Magnetic moments of SmNi9Pb2 (I41/amd)

The starting structure is that of EuNi9Si2 (I41/amd), with Eu replaced by Sm, and Si replaced by Pb.

Method
VASP relaxed the atoms and the lattice in PBE, with PBE PAW potentials (Ni_pv, Sm_3, Pb_d), a 520 eV cutoff, Gaussian smearing of 0.1 eV and 5×5×5 k-points along the computed cell's own vectors. The spins are collinear and spin–orbit coupling is left out, so no moment has an orbital part. An atom's moment is the part within a sphere round it, so the atoms' moments needn't add up to the cell's.

Computing times, on virtual CPUs of a shared server
Method | k-points | Work | Runs | Total CPU time
PBE (VASP) | 5×5×5 | 1 cell of 24 atoms, relaxed | 2 | 4.7 h
A total includes any relaxation, mostly from another method's geometry, and further runs for band edges, spin states, other properties or references, whose cells and meshes can differ.

A machine-learned potential finds that the relaxed structure, once disturbed, distorts and gains about 15 meV per atom or more. The 4f electrons of Sm are frozen in the core, as in Sm³⁺, so no computed moment includes theirs. By Hund's rules the free ion has 0.71 μB, from spin and orbit together, and a crystal's field can lower that. The PBE formation energy is against the pure elements, each relaxed by the same method, and has no fitted corrections. In a test on known compounds, such values lay typically 0.05 eV per atom from measured enthalpies, and over 0.18 in one case of ten.

Results
Property | Method and value
Net spin moment of the 24-atom cell, without the 4f electrons of Sm | PBE gives 0.04 μB
Formation energy | PBE gives 0.025 eV/atom
Volume | PBE gives 14.69 Å³ per atom

In PBE the state given has no atom with a moment of 0.1 μB or more, and no gap or one of under 0.1 eV. Its spins started with sizes of 1.5 μB on Ni. The crystal was relaxed from a start with parallel spins. No antiparallel start was tried, and one might keep its moments. The relaxation kept the symmetry of the atoms and their starting spins. Any distortions of under 0.02 Å were then averaged out.

As the formation energy is positive, the crystal is unstable against its elements in this method.

Structure
The crystal is tetragonal (I41/amd). Its 24-atom cell in fractional coordinates:
a, b, c = 7.969, 7.969, 7.969 Å; α, β, γ = 100.42°, 100.42°, 129.65°
Ni 0 0 0
Ni 0.75 0.25 0.5
Ni 0.4202 0.2579 0.5934
Ni 0.4202 0.8267 0.1623
Ni 0.0079 0.6702 0.0934
Ni 0.0079 0.9144 0.3377
Ni 0.6644 0.2579 0.8377
Ni 0.6644 0.8267 0.4066
Ni 0.5767 0.6702 0.6623
Ni 0.5767 0.9144 0.9066
Ni 0.3298 0.9921 0.9066
Ni 0.3298 0.4233 0.3377
Ni 0.7421 0.5798 0.4066
Ni 0.7421 0.3356 0.1623
Ni 0.0856 0.9921 0.6623
Ni 0.0856 0.4233 0.0934
Ni 0.1733 0.5798 0.8377
Ni 0.1733 0.3356 0.5934
Sm 0.25 0.75 0.5
Sm 0.5 0.5 0
Pb 0.375 0.125 0.25
Pb 0.875 0.625 0.75
Pb 0.875 0.125 0.25
Pb 0.875 0.125 0.75

Spin moments in μB, without the 4f electrons of Sm, in the same order of atoms:
PBE: 0.00 0.00 0.00 0.00 0.00 0.00 0.00 0.00 0.00 0.00 0.00 0.00 0.00 0.00 0.00 0.00 0.00 0.00 0.00 0.00 0.00 0.00 0.00 0.00